Relaxed structures: Sr2GaGeN

In Sr2GaGeN, a fraction x of the Ge atoms was replaced by Si. Every composition used one cell of 10 atoms with 2 of these sites, and the atoms and the lattice relaxed.

Sr2GaGeN (P21/m), relaxed in r2SCAN (VASP):
{"group": "P2_1/m", "cell": {"a": 6.922, "b": 4.067, "c": 8.78, "beta": 108.62}, "sites": [["Ga", "2e", 0.4658, 0.25, 0.2469], ["Ge", "2e", 0.3247, 0.25, 0.7012], ["N", "2e", 0.1779, 0.25, 0.1706], ["Sr", "2e", 0.1873, 0.75, 0.3776], ["Sr", "2e", 0.202, 0.75, 0.9663]]}

Sr2GaGeN (P21/m), relaxed in PBEsol (VASP):
{"group": "P2_1/m", "cell": {"a": 6.872, "b": 4.041, "c": 8.649, "beta": 108.4}, "sites": [["Ga", "2e", 0.4641, 0.25, 0.2478], ["Ge", "2e", 0.3238, 0.25, 0.7], ["N", "2e", 0.1753, 0.25, 0.1706], ["Sr", "2e", 0.1862, 0.75, 0.3783], ["Sr", "2e", 0.2022, 0.75, 0.9657]]}

Sr2GaGeN (P21/m), relaxed in SOGGA11 (VASP):
{"group": "P2_1/m", "cell": {"a": 7.059, "b": 4.131, "c": 8.953, "beta": 108.59}, "sites": [["Ga", "2e", 0.4566, 0.25, 0.2463], ["Ge", "2e", 0.3351, 0.25, 0.702], ["N", "2e", 0.1744, 0.25, 0.1701], ["Sr", "2e", 0.1824, 0.75, 0.377], ["Sr", "2e", 0.1994, 0.75, 0.9655]]}

Sr4Ga2SiGeN2 (Pm), relaxed in PBEsol (VASP):
{"group": "Pm", "cell": {"a": 6.866, "b": 4.024, "c": 8.635, "beta": 108.37}, "sites": [["Ga", "1a", 0.4659, 0, 0.2488], ["Ga", "1b", 0.5365, 0.5, 0.7521], ["Ge", "1a", 0.3239, 0, 0.6998], ["N", "1a", 0.1763, 0, 0.1709], ["N", "1b", 0.8252, 0.5, 0.8295], ["Si", "1b", 0.6703, 0.5, 0.2984], ["Sr", "1a", 0.7983, 0, 0.0351], ["Sr", "1a", 0.8147, 0, 0.621], ["Sr", "1b", 0.1856, 0.5, 0.378], ["Sr", "1b", 0.2034, 0.5, 0.9664]]}

Sr4Ga2SiGeN2 (Pm), relaxed in SOGGA11 (VASP):
{"group": "Pm", "cell": {"a": 7.053, "b": 4.105, "c": 8.981, "beta": 108.78}, "sites": [["Ga", "1a", 0.4649, 0, 0.2461], ["Ga", "1b", 0.5378, 0.5, 0.7549], ["Ge", "1a", 0.3292, 0, 0.7019], ["N", "1a", 0.18, 0, 0.1701], ["N", "1b", 0.8214, 0.5, 0.8306], ["Si", "1b", 0.665, 0.5, 0.296], ["Sr", "1a", 0.802, 0, 0.0339], ["Sr", "1a", 0.8148, 0, 0.6239], ["Sr", "1b", 0.1854, 0.5, 0.3757], ["Sr", "1b", 0.1994, 0.5, 0.967]]}

Sr2GaSiN (P21/m), relaxed in PBEsol (VASP):
{"group": "P2_1/m", "cell": {"a": 6.859, "b": 4.009, "c": 8.619, "beta": 108.32}, "sites": [["Ga", "2e", 0.4655, 0.25, 0.2489], ["N", "2e", 0.1757, 0.25, 0.171], ["Si", "2e", 0.33, 0.25, 0.7015], ["Sr", "2e", 0.1847, 0.75, 0.3788], ["Sr", "2e", 0.2028, 0.75, 0.9655]]}

Sr2GaSiN (P21/m), relaxed in SOGGA11 (VASP):
{"group": "P2_1/m", "cell": {"a": 7.052, "b": 4.083, "c": 8.991, "beta": 108.85}, "sites": [["Ga", "2e", 0.4663, 0.25, 0.2458], ["N", "2e", 0.181, 0.25, 0.1699], ["Si", "2e", 0.3331, 0.25, 0.7039], ["Sr", "2e", 0.1863, 0.75, 0.3752], ["Sr", "2e", 0.1987, 0.75, 0.9672]]}
